GaAsSiTe (P3m1)

GaAsSiTe was built from GaAsSiSe (P3m1) by replacing Se by Te.

We optimised the atoms and lattice with plane-wave r2SCAN+D3(BJ) in VASP, keeping the symmetry. We then ran G0W0@HSE06 (VASP) on the result.

Computing times, on virtual CPUs of a shared Intel Xeon server
Method | k-points | One run
r2SCAN+D3(BJ) (VASP) | 9×9×4 | 72 s on 1 CPU
r2SCAN+rVV10 (VASP) | 9×9×4 | 2.4 min on 1 CPU
PBEsol0 (VASP) | 5×5×2 | 2 min on 2 CPUs
HSE06+D3(BJ) (VASP) | 4×4×2 | 2.3 min on 1 CPU
G0W0@HSE06 (VASP) | 6×6×2 | 18 min on 16 CPUs
evGW@r2SCAN (VASP) | 6×6×2 | 13 min on 16 CPUs
One run is the wall time to compute the 4-atom cell from scratch, at fixed geometry with those k-points, plus any analysis of its bands, orbitals and charges, which differs between methods. Semilocal runs correct the energies, forces and stresses of HSE06+D3(BJ) (VASP) for a coarse k-mesh, and a single run's time leaves them out.

The G0W0@HSE06 gap is rough, as its basis and k-mesh aren't fully converged. Spin-orbit coupling is left out of the gap, though the crystal holds Te. A mobility here is the drift mobility that phonons alone allow, with no impurities, defects or alloy disorder; a Hall mobility can be 0.6 to 2 times that. It is from the Boltzmann equation at the r2SCAN+D3(BJ) geometry, with bands fitted to a separate HSE06 run and spin–orbit coupling added. The phonons and couplings are PBEsol's, as the program for them takes no meta-GGA. The phonons are adjusted to match the speeds of sound and zone-centre vibrations of r2SCAN+D3(BJ) (VASP), and PBEsol's permittivity is lowered by a rule tuned to measured ones. In tests with r2SCAN the mobility was 0.7 to 1.2 times the highest measured one for the purest crystals (Si, Ge, GaAs and InP). Across 33 crystals this ratio was typically 1.3, as it was with PBEsol, and between 0.8 and 5 in four cases out of five. A change of under about 10% can be numerical. For electrons, two kinds of valley lie so close in energy that HSE06's usual error could change the mobility greatly. A review of the runs doubts the band gap from LDA (FLEUR), as the k-points may have missed a band edge, or a crossing of bands.

The crystal is trigonal (P3m1). Its primitive cell in extended XYZ format, in Å:
4
Lattice="3.8591 0 0 -1.9296 3.3421 0 0 0 8.119" pbc="T T T"
Si 0 0 2.357
Ga 0 0 8.106
As 0 2.228 3.378
Te 1.93 1.114 6.766

At 0 K, r2SCAN+D3(BJ) finds no imaginary vibration at the zone centre.

Property | r2SCAN+D3(BJ) | G0W0@HSE06
Band gap (eV) | 0.48 | 1.05
Formation energy (eV/atom) | −0.175 | n/a
Volume per atom (Å³) | 26.18 | n/a
Electron mobility at 300 K (mean over directions), in cm²/(V s) | 354.0 | n/a

In r2SCAN+D3(BJ) the gap is direct; the valence edge is mainly As p and Te p; the conduction edge is mainly Si s and As s. evGW@r2SCAN tends to overestimate gaps. The self-consistent evGW@r2SCAN in the program VASP gives a band gap of 1.03 eV. LDA in the program GPAW disagrees on the band gap, giving 0.00 eV. All-electron LDA in the program FLEUR disagrees on the band gap, giving 0.11 eV.